Hexagonal MgGeSe2 from first principles

MgGeSe2 was built from CdSnS2 (P-6m2; itself made from InSe by substitution) by replacing S by Se, then replacing Sn by Ge, then replacing Cd by Mg.

Method
Structure relaxed by rVV10 in a DFT program.

Computing times, on virtual CPUs of a shared Intel Xeon (Granite Rapids) server
Method | k-points | One run
rVV10 | 9×9×2 | 1.9 min on 1 CPU
One run is the wall time to compute the 8-atom cell from scratch, at fixed geometry with those k-points, plus any analysis of its bands, orbitals and charges, which differs between methods.

A machine-learned potential finds that this structure, once disturbed, distorts and gains at least 203 meV per atom. The density of states is a broadened average over interpolated bands, and can be 20% or more from the value at the Fermi level itself. The geometry comes from the rVV10 functional, which tends to make lattice constants too large, by up to about 3%.

Structure
The crystal is hexagonal (P-6m2). Its primitive cell in extended XYZ format, in Å:
8
Lattice="4.1943 0 0 -2.0972 3.6324 0 0 0 15.7343" pbc="T T T"
Se 0 0 6.133
Se 0 2.422 13.021
Se 0 2.422 2.713
Se 0 0 9.601
Mg 0 2.422 10.217
Mg 0 2.422 5.517
Ge 0 0 1.539
Ge 0 0 14.195

Properties
Property | rVV10
Formation energy (eV/atom) | −0.523
Volume per atom (Å³) | 29.96
Density of states at E_F (states/eV per atom) | 0.43

It has no band gap in rVV10, and the states at the Fermi level are mainly Se p.